Relaxed structures: Rh5Ni2

One point defect at a time was put into Rh5Ni2: Ni-on-Rh antisite (site 1 of 3); Rh vacancy (site 3 of 3). The perfect cell has 35 atoms. Its lattice was held, and the atoms relaxed.

A neutral Ni-on-Rh antisite (site 1 of 3) in Rh5Ni2 (I4/mmm), 35-atom cell, spin-polarized, relaxed in PBEsol:
{"group": "I4/m", "cell": {"a": 5.932, "c": 25.198}, "sites": [["Ni", "2a", 0, 0, 0], ["Ni", "4e", 0, 0, 0.2808], ["Ni", "16i", 0.1007, 0.2997, 0.2188], ["Rh", "4e", 0, 0, 0.1502], ["Rh", "4e", 0, 0, 0.4245], ["Rh", "8h", 0.1025, 0.3012, 0.5], ["Rh", "16i", 0.0989, 0.3001, 0.3499], ["Rh", "16i", 0.0998, 0.2987, 0.0752]]}

A neutral Ni-on-Rh antisite (site 1 of 3) in Rh5Ni2 (I4/mmm), 35-atom cell, spin-polarized, relaxed in r2SCAN (doubtful):
{"group": "I4/m", "cell": {"a": 5.951, "c": 25.561}, "sites": [["Ni", "2a", 0, 0, 0], ["Ni", "4e", 0, 0, 0.2813], ["Ni", "16i", 0.1002, 0.2996, 0.2186], ["Rh", "4e", 0, 0, 0.1496], ["Rh", "4e", 0, 0, 0.4254], ["Rh", "8h", 0.1013, 0.3022, 0.5], ["Rh", "16i", 0.0992, 0.3, 0.3504], ["Rh", "16i", 0.0997, 0.298, 0.0743]]}

A neutral Rh vacancy (site 3 of 3) in Rh5Ni2 (I4/mmm), 35-atom cell, spin-polarized, relaxed in PBEsol:
{"group": "I4", "cell": {"a": 5.932, "c": 25.198}, "sites": [["Ni", "2a", 0, 0, 0.0816], ["Ni", "2a", 0, 0, 0.5189], ["Ni", "8c", 0.0984, 0.301, 0.5819], ["Ni", "8c", 0.1016, 0.2995, 0.0192], ["Rh", "2a", 0, 0, 0.3747], ["Rh", "2a", 0, 0, 0.6501], ["Rh", "2a", 0, 0, 0.7996], ["Rh", "2a", 0, 0, 0.9504], ["Rh", "8c", 0.099, 0.2998, 0.8749], ["Rh", "8c", 0.0993, 0.2956, 0.1509], ["Rh", "8c", 0.0993, 0.2973, 0.299], ["Rh", "8c", 0.1009, 0.2998, 0.4498], ["Rh", "8c", 0.1031, 0.3042, 0.7244]]}

A neutral Rh vacancy (site 3 of 3) in Rh5Ni2 (I4/mmm), 35-atom cell, spin-polarized, relaxed in r2SCAN (doubtful):
{"group": "I4", "cell": {"a": 5.951, "c": 25.561}, "sites": [["Ni", "2a", 0, 0, 0.082], ["Ni", "2a", 0, 0, 0.5186], ["Ni", "8c", 0.0954, 0.3012, 0.5822], ["Ni", "8c", 0.1014, 0.2982, 0.0189], ["Rh", "2a", 0, 0, 0.3742], ["Rh", "2a", 0, 0, 0.6506], ["Rh", "2a", 0, 0, 0.7996], ["Rh", "2a", 0, 0, 0.9501], ["Rh", "8c", 0.0989, 0.2998, 0.8743], ["Rh", "8c", 0.0993, 0.2962, 0.1513], ["Rh", "8c", 0.0994, 0.297, 0.2991], ["Rh", "8c", 0.101, 0.2996, 0.4493], ["Rh", "8c", 0.104, 0.3048, 0.7251]]}
